Relaxed structures: AgCuAl6

In AgCuAl6, one Cu atom in 4 was replaced by Ni, Zn or Pd. All runs used one cell of 32 atoms, in which the atoms and the lattice relaxed.

AgCuAl6 (Pmmm), relaxed in PBE (VASP):
{"group": "Pmmm", "cell": {"a": 2.848, "b": 5.716, "c": 7.832}, "sites": [["Ag", "1e", 0, 0.5, 0], ["Al", "1c", 0, 0, 0.5], ["Al", "1g", 0, 0.5, 0.5], ["Al", "4v", 0.5, 0.2406, 0.2363], ["Cu", "1a", 0, 0, 0]]}

Ni substituting for Cu in AgCuAl6 (Pmmm), 1 in 4, relaxed in PBE (VASP):
{"group": "Fmmm", "cell": {"a": 11.305, "b": 11.489, "c": 15.632}, "sites": [["Ag", "8e", 0.25, 0.25, 0], ["Ag", "8h", 0, 0.2483, 0.5], ["Al", "8c", 0, 0.25, 0.25], ["Al", "8d", 0.25, 0, 0.25], ["Al", "8f", 0.25, 0.25, 0.25], ["Al", "8i", 0, 0, 0.2501], ["Al", "32p", 0.1229, 0.118, 0.1153], ["Al", "32p", 0.1256, 0.1202, 0.3816], ["Cu", "4b", 0, 0, 0.5], ["Cu", "8g", 0.2498, 0, 0.5], ["Ni", "4a", 0, 0, 0]]}

Zn substituting for Cu in AgCuAl6 (Pmmm), 1 in 4, relaxed in PBE (VASP):
{"group": "Fmmm", "cell": {"a": 11.455, "b": 11.457, "c": 15.664}, "sites": [["Ag", "8e", 0.25, 0.25, 0], ["Ag", "8h", 0, 0.2491, 0], ["Al", "8c", 0, 0.25, 0.25], ["Al", "8d", 0.25, 0, 0.25], ["Al", "8f", 0.25, 0.25, 0.25], ["Al", "8i", 0, 0, 0.2498], ["Al", "32p", 0.1243, 0.12, 0.382], ["Al", "32p", 0.1273, 0.1224, 0.121], ["Cu", "4b", 0, 0, 0.5], ["Cu", "8g", 0.2498, 0, 0], ["Zn", "4a", 0, 0, 0]]}

Pd substituting for Cu in AgCuAl6 (Pmmm), 1 in 4, relaxed in PBE (VASP):
{"group": "Fmmm", "cell": {"a": 11.363, "b": 11.457, "c": 15.731}, "sites": [["Ag", "8e", 0.25, 0.25, 0], ["Ag", "8h", 0, 0.2471, 0.5], ["Al", "8c", 0, 0.25, 0.25], ["Al", "8d", 0.25, 0, 0.25], ["Al", "8f", 0.25, 0.25, 0.25], ["Al", "8i", 0, 0, 0.2512], ["Al", "32p", 0.1252, 0.1207, 0.1188], ["Al", "32p", 0.1253, 0.1202, 0.3819], ["Cu", "4b", 0, 0, 0.5], ["Cu", "8g", 0.2473, 0, 0.5], ["Pd", "4a", 0, 0, 0]]}
